Magnetic moments of RbFeAs3O9 (P-6c2)

The starting structure is that of KCoP3O9 (P-6c2), with Co replaced by Fe, K replaced by Rb, and P replaced by As.

Method
VASP relaxed the atoms and the lattice in PBE+U, with PBE PAW potentials (O, Fe_pv, As, Rb_sv), a 520 eV cutoff, Gaussian smearing of 0.05 eV, U = 5.3 eV on Fe d and 4×4×2 k-points along the computed cell's own vectors. r2SCAN was run once at that geometry, with no U, from the same starting spins. The spins are collinear and spin–orbit coupling is left out, so no moment has an orbital part. An atom's moment is the part within a sphere round it, so the atoms' moments needn't add up to the cell's. In a test, such moments on V to Ni lay typically 0.2 to 0.4 μB from measured ordered moments. In a test, a search of spin orders like the one below ended with antiparallel spins for three in four known antiferromagnets, and with parallel ones for seven in eight ferromagnets.

Computing times, on virtual CPUs of a shared Intel Xeon server
Method | k-points | Work | Runs | Total CPU time
PBE+U (VASP) | 4×4×2 | 1 cell of 28 atoms, relaxed | 5 | 2.8 h
r2SCAN (VASP) | 4×4×2 | 1 cell of 28 atoms, fixed geometry | 1 | 63 min
A total includes any relaxation, mostly from another method's geometry, and further runs for band edges, spin states, other properties or references, whose cells and meshes can differ.

The PBE+U formation energy is against the pure elements, each relaxed by the same method but with no U on Fe. It includes the fitted corrections of Wang et al. (2021) that the Materials Project uses: −0.687 eV for each O and −2.256 eV for each Fe. In a test on known compounds, such values lay typically 0.05 eV per atom from measured enthalpies, and over 0.18 in one case of ten. It doesn't show whether the crystal is stable against other compounds.

Structure
The crystal is hexagonal (P-6c2). Its 28-atom cell in extended XYZ format, in Å:
28
Lattice="7.1906 0 0 -3.5953 6.2272 0 0 0 10.43" pbc="T T T"
O 5.57 0.365 2.607
O 4.09 4.642 2.607
O 1.126 1.221 2.607
O 3.101 4.642 7.822
O 6.064 1.221 7.822
O 1.62 0.365 7.822
O 1.813 4.143 1.163
O -0.899 5.726 1.163
O -0.914 2.585 1.163
O 1.813 4.143 4.052
O -0.899 5.726 4.052
O -0.914 2.585 4.052
O 0.899 5.726 6.378
O 0.914 2.585 6.378
O -1.813 4.143 6.378
O 0.899 5.726 9.267
O 0.914 2.585 9.267
O -1.813 4.143 9.267
Fe 0 4.151 0
Fe 0 4.151 5.215
As 2.298 4.833 2.607
As -1.739 5.801 2.607
As -0.559 1.821 2.607
As 1.739 5.801 7.822
As 0.559 1.821 7.822
As -2.298 4.833 7.822
Rb 3.595 2.076 5.215
Rb 3.595 2.076 0

Spin moments in μB, in the same order of atoms:
PBE+U: 0.00 0.00 0.00 0.00 0.00 0.00 0.01 0.01 0.01 −0.01 −0.01 −0.01 −0.01 −0.01 −0.01 0.01 0.01 0.01 3.76 −3.76 0.00 0.00 0.00 0.00 0.00 0.00 0.00 0.00
r2SCAN: 0.00 0.00 0.00 0.00 0.00 0.00 0.02 0.02 0.02 −0.02 −0.02 −0.02 −0.02 −0.02 −0.02 0.02 0.02 0.02 3.72 −3.72 0.00 0.00 0.00 0.00 0.00 0.00 0.00 0.00

Results
Net spin moment of the 28-atom cell: PBE+U gives 0.00 μB, r2SCAN gives 0.00 μB
Formation energy: PBE+U gives −1.753 eV/atom
Volume: PBE+U gives 16.68 Å³ per atom

In PBE+U the state given has antiparallel spins that cancel, and a gap at the computed k-points. Its spins started with sizes of 5 μB on Fe. The crystal was first relaxed from a start with parallel spins, and one other pattern of signs was then tried at that geometry. That lay 5 meV per atom of Fe below the first state, so it was relaxed in its turn and is the one given. The first had parallel spins, with a net moment of 8.00 μB for this cell. So small a difference leaves the true order open. The relaxation kept the symmetry of the atoms and their starting spins. Any distortions of under 0.02 Å were then averaged out.